Relaxed structures: LaCo2BGe

In LaCo2BGe, a fraction x of the Ge atoms was replaced by Si. Every composition used one cell of 10 atoms with 2 of these sites, and the atoms and the lattice relaxed.

LaCo2BGe (I4mm), relaxed in SOGGA (VASP):
{"group": "I4mm", "cell": {"a": 3.699, "c": 10.644}, "sites": [["B", "2a", 0, 0, 0.3481], ["Co", "4b", 0, 0.5, 0.2778], ["Ge", "2a", 0, 0, 0.6499], ["La", "2a", 0, 0, 0.0002]]}

LaCo2BGe (I4mm), relaxed in r2SCAN+rVV10 (our DFT code):
{"group": "I4mm", "cell": {"a": 3.717, "c": 10.925}, "sites": [["B", "2a", 0, 0, 0.6568], ["Co", "4b", 0, 0.5, 0.2222], ["Ge", "2a", 0, 0, 0.346], ["La", "2a", 0, 0, 0.999]]}

LaCo2BGe (started in I4mm), relaxed in HSE06 (our DFT code):
{"group": "Fmm2", "cell": {"a": 5.297, "b": 5.297, "c": 10.752}, "sites": [["B", "4a", 0, 0, 0.6617], ["Co", "8b", 0.25, 0.25, 0.2214], ["Ge", "4a", 0, 0, 0.3429], ["La", "4a", 0, 0, 0.9987]]}

La2Co4B2SiGe (Amm2), relaxed in PBEsol (our DFT code):
{"group": "Amm2", "cell": {"a": 5.227, "b": 5.227, "c": 10.666}, "sites": [["B", "2a", 0, 0, 0.6526], ["B", "2b", 0.5, 0, 0.155], ["Co", "8f", 0.2488, 0.2494, 0.2242], ["Ge", "2b", 0.5, 0, 0.8509], ["La", "2a", 0, 0, 0.9984], ["La", "2b", 0.5, 0, 0.4977], ["Si", "2a", 0, 0, 0.3412]]}

La2Co4B2SiGe (Amm2), relaxed in SOGGA (VASP):
{"group": "Amm2", "cell": {"a": 5.219, "b": 5.22, "c": 10.544}, "sites": [["B", "2a", 0, 0, 0.6505], ["B", "2b", 0.5, 0, 0.1529], ["Co", "8f", 0.2487, 0.2494, 0.2244], ["Ge", "2b", 0.5, 0, 0.852], ["La", "2a", 0, 0, 0.9987], ["La", "2b", 0.5, 0, 0.4981], ["Si", "2a", 0, 0, 0.3427]]}

La2Co4B2SiGe (Amm2), relaxed in r2SCAN+rVV10 (our DFT code):
{"group": "Amm2", "cell": {"a": 5.243, "b": 5.242, "c": 10.842}, "sites": [["B", "2a", 0, 0, 0.3442], ["B", "2b", 0.5, 0, 0.842], ["Co", "8f", 0.2488, 0.2494, 0.7756], ["Ge", "2b", 0.5, 0, 0.1521], ["La", "2a", 0, 0, 0.002], ["La", "2b", 0.5, 0, 0.5029], ["Si", "2a", 0, 0, 0.6622]]}

La2Co4B2SiGe (Amm2), relaxed in HSE06 (our DFT code):
{"group": "Amm2", "cell": {"a": 5.276, "b": 5.277, "c": 10.681}, "sites": [["B", "2a", 0, 0, 0.6606], ["B", "2b", 0.5, 0, 0.1626], ["Co", "8f", 0.2487, 0.2491, 0.2239], ["Ge", "2b", 0.5, 0, 0.8452], ["La", "2a", 0, 0, 0.9973], ["La", "2b", 0.5, 0, 0.4968], ["Si", "2a", 0, 0, 0.3343]]}

LaCo2BSi (I4mm), relaxed in r2SCAN (our DFT code):
{"group": "I4mm", "cell": {"a": 3.701, "c": 10.845}, "sites": [["B", "2a", 0, 0, 0.6579], ["Co", "4b", 0, 0.5, 0.2266], ["La", "2a", 0, 0, 0.9961], ["Si", "2a", 0, 0, 0.3392]]}

LaCo2BSi (started in I4mm), relaxed in PBEsol (our DFT code):
{"group": "Fmm2", "cell": {"a": 5.208, "b": 5.209, "c": 10.59}, "sites": [["B", "4a", 0, 0, 0.6535], ["Co", "8b", 0.25, 0.25, 0.2263], ["La", "4a", 0, 0, 0.9968], ["Si", "4a", 0, 0, 0.3433]]}

LaCo2BSi (started in I4mm), relaxed in SOGGA (VASP):
{"group": "Fmm2", "cell": {"a": 5.201, "b": 5.202, "c": 10.463}, "sites": [["B", "4a", 0, 0, 0.6514], ["Co", "8b", 0.25, 0.25, 0.2264], ["La", "4a", 0, 0, 0.9973], ["Si", "4a", 0, 0, 0.3447]]}

LaCo2BSi (I4mm), relaxed in HSE06 (our DFT code):
{"group": "I4mm", "cell": {"a": 3.713, "c": 10.624}, "sites": [["B", "2a", 0, 0, 0.3386], ["Co", "4b", 0, 0.5, 0.2737], ["La", "2a", 0, 0, 0.0045], ["Si", "2a", 0, 0, 0.6633]]}
